Relaxed structures: SnSi4C5

Biaxial strain was applied to SnSi4C5 in the (10-10) plane. Positive strain is tensile. Indices refer to the conventional cell of the ordered crystal (R3m). The atoms and the rest of the lattice relaxed, so that the only stress is the imposed one.

SnSi4C5 (R3m), -1.2% biaxial strain in the (10-10) plane, relaxed in LDA (VASP):
{"group": "Cm", "cell": {"a": 5.501, "b": 3.122, "c": 12.97, "beta": 98.06}, "sites": [["C", "2a", 0.1032, 0.5, 0.7996], ["C", "2a", 0.1391, 0, 0.4201], ["C", "2a", 0.3706, 0.5, 0.6082], ["C", "2a", 0.3912, 0, 0.1822], ["C", "2a", 0.4978, 0.5, 0.9923], ["Si", "2a", 0.0443, 0, 0.1374], ["Si", "2a", 0.1501, 0.5, 0.9452], ["Si", "2a", 0.1873, 0, 0.5618], ["Si", "2a", 0.4199, 0.5, 0.7532], ["Sn", "2a", 0.4465, 0, 0.3499]]}

SnSi4C5 (R3m), +1.2% biaxial strain in the (10-10) plane, relaxed in LDA (VASP):
{"group": "Cm", "cell": {"a": 5.449, "b": 3.198, "c": 13.281, "beta": 97.93}, "sites": [["C", "2a", 0.097, 0.5, 0.8], ["C", "2a", 0.1409, 0, 0.4205], ["C", "2a", 0.3683, 0.5, 0.6085], ["C", "2a", 0.3969, 0, 0.1824], ["C", "2a", 0.4973, 0.5, 0.9926], ["Si", "2a", 0.0471, 0, 0.137], ["Si", "2a", 0.1468, 0.5, 0.9448], ["Si", "2a", 0.1869, 0, 0.5613], ["Si", "2a", 0.4156, 0.5, 0.7527], ["Sn", "2a", 0.4532, 0, 0.3501]]}

SnSi4C5 (R3m), +2.4% biaxial strain in the (10-10) plane, relaxed in LDA (VASP):
{"group": "Cm", "cell": {"a": 5.425, "b": 3.236, "c": 13.436, "beta": 97.87}, "sites": [["C", "2a", 0.0943, 0.5, 0.8002], ["C", "2a", 0.1414, 0, 0.4208], ["C", "2a", 0.3673, 0.5, 0.6087], ["C", "2a", 0.3994, 0, 0.1824], ["C", "2a", 0.4971, 0.5, 0.9927], ["Si", "2a", 0.0484, 0, 0.1368], ["Si", "2a", 0.1455, 0.5, 0.9446], ["Si", "2a", 0.1867, 0, 0.5611], ["Si", "2a", 0.4137, 0.5, 0.7525], ["Sn", "2a", 0.4562, 0, 0.3504]]}

SnSi4C5 (R3m), +2.4% biaxial strain in the (10-10) plane, other dimensions held, relaxed in LDA (VASP):
{"group": "Cm", "cell": {"a": 5.473, "b": 3.236, "c": 13.434, "beta": 97.81}, "sites": [["C", "2a", 0.096, 0.5, 0.8001], ["C", "2a", 0.141, 0, 0.4205], ["C", "2a", 0.368, 0.5, 0.6085], ["C", "2a", 0.3977, 0, 0.1824], ["C", "2a", 0.4972, 0.5, 0.9927], ["Si", "2a", 0.0475, 0, 0.1369], ["Si", "2a", 0.1463, 0.5, 0.9447], ["Si", "2a", 0.1868, 0, 0.561], ["Si", "2a", 0.4148, 0.5, 0.7525], ["Sn", "2a", 0.4547, 0, 0.3506]]}
